Relaxed structures: In4TeSeS2

In In4TeSeS2, one Te atom in 4 was replaced by Cl, As or Bi. All runs used one cell of 32 atoms, in which the atoms and the lattice relaxed.

In4TeSeS2 (P3m1), relaxed in PBE+D3(BJ) (VASP):
{"group": "P3m1", "cell": {"a": 4.037, "c": 16.53}, "sites": [["In", "1b", "1/3", "2/3", 0.4274], ["In", "1b", "1/3", "2/3", 0.596], ["In", "1c", "2/3", "1/3", 0.0823], ["In", "1c", "2/3", "1/3", 0.913], ["S", "1a", 0, 0, 0.149], ["S", "1c", "2/3", "1/3", 0.6624], ["Se", "1a", 0, 0, 0.8358], ["Te", "1c", "2/3", "1/3", 0.3341]]}

Cl substituting for Te in In4TeSeS2 (P3m1), 1 in 4, spin-polarized, relaxed in PBE+D3(BJ) (VASP):
{"group": "P3m1", "cell": {"a": 8.015, "c": 16.595}, "sites": [["Cl", "1a", 0, 0, 0.6406], ["In", "1a", 0, 0, 0.0868], ["In", "1a", 0, 0, 0.9181], ["In", "1b", "1/3", "2/3", 0.4036], ["In", "1b", "1/3", "2/3", 0.572], ["In", "3d", 0.0006, 0.5003, 0.0874], ["In", "3d", 0.0011, 0.5006, 0.919], ["In", "3d", 0.3349, 0.1674, 0.4035], ["In", "3d", 0.3564, 0.1782, 0.5722], ["S", "1a", 0, 0, 0.339], ["S", "1c", "2/3", "1/3", 0.852], ["S", "3d", 0.0006, 0.5003, 0.3373], ["S", "3d", 0.1665, 0.333, 0.8504], ["Se", "1c", "2/3", "1/3", 0.1652], ["Se", "3d", 0.1664, 0.3329, 0.1657], ["Te", "3d", 0.0058, 0.5029, 0.6723]]}

As substituting for Te in In4TeSeS2 (P3m1), 1 in 4, spin-polarized, relaxed in PBE+D3(BJ) (VASP):
{"group": "P3m1", "cell": {"a": 7.972, "c": 16.624}, "sites": [["As", "1a", 0, 0, 0.6687], ["In", "1a", 0, 0, 0.0855], ["In", "1a", 0, 0, 0.9172], ["In", "1b", "1/3", "2/3", 0.4031], ["In", "1b", "1/3", "2/3", 0.5707], ["In", "3d", 0.0004, 0.5002, 0.0859], ["In", "3d", 0.0009, 0.5004, 0.9178], ["In", "3d", 0.3075, 0.1538, 0.5738], ["In", "3d", 0.3319, 0.1659, 0.4062], ["S", "1a", 0, 0, 0.3363], ["S", "1c", "2/3", "1/3", 0.8503], ["S", "3d", 0.1666, 0.3333, 0.8493], ["S", "3d", 0.5007, 0.0013, 0.3378], ["Se", "1c", "2/3", "1/3", 0.1641], ["Se", "3d", 0.1665, 0.333, 0.1643], ["Te", "3d", 0.5013, 0.0026, 0.6661]]}

Bi substituting for Te in In4TeSeS2 (P3m1), 1 in 4, spin-polarized, relaxed in PBE+D3(BJ) (VASP):
{"group": "P3m1", "cell": {"a": 8.001, "c": 16.774}, "sites": [["Bi", "1a", 0, 0, 0.6864], ["In", "1a", 0, 0, 0.0891], ["In", "1a", 0, 0, 0.9227], ["In", "1b", "1/3", "2/3", 0.4038], ["In", "1b", "1/3", "2/3", 0.5702], ["In", "3d", 0.3108, 0.1554, 0.5685], ["In", "3d", 0.332, 0.166, 0.4023], ["In", "3d", 0.5004, 0.0008, 0.0866], ["In", "3d", 0.5006, 0.0012, 0.9196], ["S", "1a", 0, 0, 0.3339], ["S", "1c", "2/3", "1/3", 0.8515], ["S", "3d", 0.0008, 0.5004, 0.3365], ["S", "3d", 0.166, 0.332, 0.8533], ["Se", "1c", "2/3", "1/3", 0.1646], ["Se", "3d", 0.1675, 0.3351, 0.1644], ["Te", "3d", 0.5026, 0.0052, 0.6614]]}
